Pt3Te4S2 (R3)

This crystal was derived from PtSe2 (P-3m1) by replacing 33.3% of the Se by S in an ordered pattern, then replacing Se by Te.

We optimised the atoms and lattice with plane-wave PBEsol in VASP, keeping the symmetry. We then ran r2SCAN (VASP) on the result. For comparison we relaxed it with the machine-learned potential PET-OMat-S.

Computing times, on virtual CPUs of a shared server
Method | k-points | One run
PBEsol (VASP) | 6×6×6 | 2.6 min on 1 CPU
r2SCAN (VASP) | 6×6×6 | 4.7 min on 2 CPUs
PET-OMat-S | n/a | under 1 s on 1 CPU
One run is the wall time to compute the 9-atom cell from scratch, at fixed geometry with those k-points, plus any analysis of its bands, orbitals and charges, which differs between methods.

The density of states is a broadened average over interpolated bands, and can be 20% or more from the value at the Fermi level itself. The formation energy's elemental references include the S8 molecule.

The crystal is trigonal, R3 (No. 146, hexagonal axes), with a = 6.739 Å, c = 15.065 Å. Its sites are S 3a (0, 0, 0.4115), 3a (0, 0, 0.0808); Te 3a (0, 0, 0.7603), 9b (0.3306, 0.3409, 0.2449); Pt 9b (0.0099, 0.3317, 0.0043).

Property | Method and value
Formation energy (eV/atom) | PBEsol gives −0.369, PET-OMat-S gives −0.353
Volume per atom (Å³) | PBEsol gives 21.94, PET-OMat-S gives 23.94
Bulk modulus (GPa) | PET-OMat-S gives 43
Density of states within 0.4 eV of E_F (states/eV per atom) | PBEsol gives 0.31, r2SCAN gives 0.26

It has no band gap in PBEsol, and the states at the Fermi level are mainly Pt d and Te p.

At 0 K, PET-OMat-S finds no imaginary vibration in a supercell of 72 atoms.